Computed properties of AgCo2SbTe4 (I-42m)

AgCo2SbTe4 was derived from AgCu2SbTe4 (I-42m) by replacing Cu by Co.

Method
Our DFT code relaxed the cell in r2SCAN, with our DFT code's soft PAW datasets, plane waves to 500 eV, Gaussian smearing of 0.1 eV. A copy was also relaxed with PBEsol (our DFT code) and the machine-learned potential SevenNet-l3i5.

Computing times, on virtual CPUs of a shared AMD EPYC server
Method | k-points | One run
r2SCAN (our DFT code) | 8×8×8 | 2.5 min on 1 CPU
PBEsol (our DFT code) | 8×8×8 | 1.8 min on 1 CPU
r2SCAN (our DFT code, second run) | 8×8×8 | 1.8 min on 1 CPU
SevenNet-l3i5 | n/a | under 1 s on 1 CPU
PBEsol+DMFT (w2dynamics) | 6×6×6 | not given
One run is the wall time to compute the 8-atom cell from scratch, at fixed geometry with those k-points, plus any analysis of its bands, orbitals and charges, which differs between methods. DMFT's k-points and times are for primitive cells, which can have fewer atoms, and one run covers its bands and all the iterations of its loop.

The properties listed below are for a state with no moment on Co. The density of states is a broadened average over interpolated bands, and can be 20% or more from the value at the Fermi level itself.

Properties
Property | Method and value
Formation energy (eV/atom) | r2SCAN gives 0.153, PBEsol gives 0.127, SevenNet-l3i5 gives 0.108
Volume per atom (Å³) | r2SCAN gives 27.81, PBEsol gives 26.96, SevenNet-l3i5 gives 28.73
Bulk modulus (GPa) | PBEsol gives 62
Density of states at E_F (states/eV per atom) | r2SCAN gives 0.79, PBEsol gives 0.79

It has no band gap in r2SCAN, and the states at the Fermi level are mainly Co d and Te p. In Quantum ESPRESSO, PBEsol gives a formation energy of 0.177 eV/atom (while in our DFT code it gives 0.127 eV/atom). The hybrid HSE06 in our DFT code has no result, as it relaxes the crystal to another structure. Dynamical mean-field theory (PBEsol+DMFT in w2dynamics; U = 7.3 eV and J = 0.88 eV on Co d; a static U of 2 eV on Sb p and 2 eV on Te p) describes the paramagnet at 600 K. Such results depend on U and J, and some true Mott insulators stay metals. The paramagnet is a metal whose quasiparticles are damped, so its mass enhancement is rough. It has a mass enhancement of 2.4 and unscreened d moments of up to 1.1 μB.

Stability
At 0 K, r2SCAN finds almost no stiffness against one strain, though PBEsol finds no imaginary vibration at the zone centre. In r2SCAN it is unstable against its elements.

Structure
The crystal is tetragonal (I-42m). Its primitive cell in POSCAR format:
AgCo2SbTe4
1.0
-2.9673 2.9673 6.3179
2.9673 -2.9673 6.3179
2.9673 2.9673 -6.3179
Co Ag Sb Te
2 1 1 4
Direct
0.25 0.75 0.5
0.75 0.25 0.5
0 0 0
0.5 0.5 0
0.9137 0.3915 0
0.6085 0.6085 0.5222
0.3915 0.9137 0
0.0863 0.0863 0.4778